Relaxed structures: TaSe2

Hydrostatic pressure was applied to TaSe2. The atoms and the lattice relaxed at each pressure.

TaSe2 (R3m), relaxed in BEEF-vdW (VASP):
{"group": "R3m", "cell": {"a": 3.479, "c": 20.632}, "sites": [["Se", "3a", 0, 0, 0.2518], ["Se", "3a", 0, 0, 0.415], ["Ta", "3a", 0, 0, 0]]}

TaSe2 (R3m), relaxed in vdW-DF-cx (SIESTA):
{"group": "R3m", "cell": {"a": 3.435, "c": 19.066}, "sites": [["Se", "3a", 0, 0, 0.5779], ["Se", "3a", 0, 0, 0.7552], ["Ta", "3a", 0, 0, 0]]}

TaSe2 (R3m), at 2 GPa, relaxed in rev-vdW-DF2 (VASP):
{"group": "R3m", "cell": {"a": 3.423, "c": 18.704}, "sites": [["Se", "3a", 0, 0, 0.5765], ["Se", "3a", 0, 0, 0.7566], ["Ta", "3a", 0, 0, 0.0001]]}

TaSe2 (R3m), at 2 GPa, relaxed in r2SCAN+rVV10 (VASP):
{"group": "R3m", "cell": {"a": 3.433, "c": 18.853}, "sites": [["Se", "3a", 0, 0, 0.5783], ["Se", "3a", 0, 0, 0.7548], ["Ta", "3a", 0, 0, 0.0001]]}

TaSe2 (R3m), at 4 GPa, relaxed in rev-vdW-DF2 (VASP):
{"group": "R3m", "cell": {"a": 3.4, "c": 18.362}, "sites": [["Se", "3a", 0, 0, 0.5747], ["Se", "3a", 0, 0, 0.7583], ["Ta", "3a", 0, 0, 0.0001]]}

TaSe2 (R3m), at 4 GPa, relaxed in r2SCAN+rVV10 (VASP):
{"group": "R3m", "cell": {"a": 3.411, "c": 18.489}, "sites": [["Se", "3a", 0, 0, 0.2434], ["Se", "3a", 0, 0, 0.4235], ["Ta", "3a", 0, 0, 0.9999]]}

TaSe2 (R3m), at 6 GPa, relaxed in rev-vdW-DF2 (VASP):
{"group": "R3m", "cell": {"a": 3.378, "c": 18.122}, "sites": [["Se", "3a", 0, 0, 0.5734], ["Se", "3a", 0, 0, 0.7596], ["Ta", "3a", 0, 0, 0.0001]]}

TaSe2 (R3m), at 6 GPa, relaxed in vdW-DF-cx (SIESTA):
{"group": "R3m", "cell": {"a": 3.371, "c": 18.1}, "sites": [["Se", "3a", 0, 0, 0.24], ["Se", "3a", 0, 0, 0.4269], ["Ta", "3a", 0, 0, 0.9999]]}
